Relaxed structures: InCrO3

In InCrO3, one Cr atom in 8 was replaced by Co or Ni. All runs used one cell of 40 atoms, in which the atoms and the lattice relaxed.

InCrO3 (R3c), spin-polarized, relaxed in PBEsol (VASP):
{"group": "R3c", "cell": {"a": 5.258, "c": 13.625}, "sites": [["Cr", "6a", 0, 0, 0.1495], ["In", "6a", 0, 0, 0.3661], ["O", "18b", 0.0174, 0.3927, 0.4115]]}

Co substituting for Cr in InCrO3 (R3c), 1 in 8, spin-polarized, relaxed in PBEsol (VASP):
{"group": "R3", "cell": {"a": 10.494, "c": 13.548}, "sites": [["Co", "3a", 0, 0, 0.8481], ["Cr", "3a", 0, 0, 0.3507], ["Cr", "9b", 0.1665, 0.8328, 0.6844], ["Cr", "9b", 0.1668, 0.8332, 0.1839], ["In", "3a", 0, 0, 0.1333], ["In", "3a", 0, 0, 0.6345], ["In", "9b", 0.002, 0.5008, 0.6322], ["In", "9b", 0.1676, 0.3354, 0.4671], ["O", "9b", 0.0079, 0.3107, 0.5897], ["O", "9b", 0.0082, 0.1966, 0.089], ["O", "9b", 0.0087, 0.8118, 0.5889], ["O", "9b", 0.0094, 0.6972, 0.0881], ["O", "9b", 0.0203, 0.8624, 0.2551], ["O", "9b", 0.0233, 0.1571, 0.7569], ["O", "9b", 0.1728, 0.1422, 0.9207], ["O", "9b", 0.1757, 0.0289, 0.4218]]}
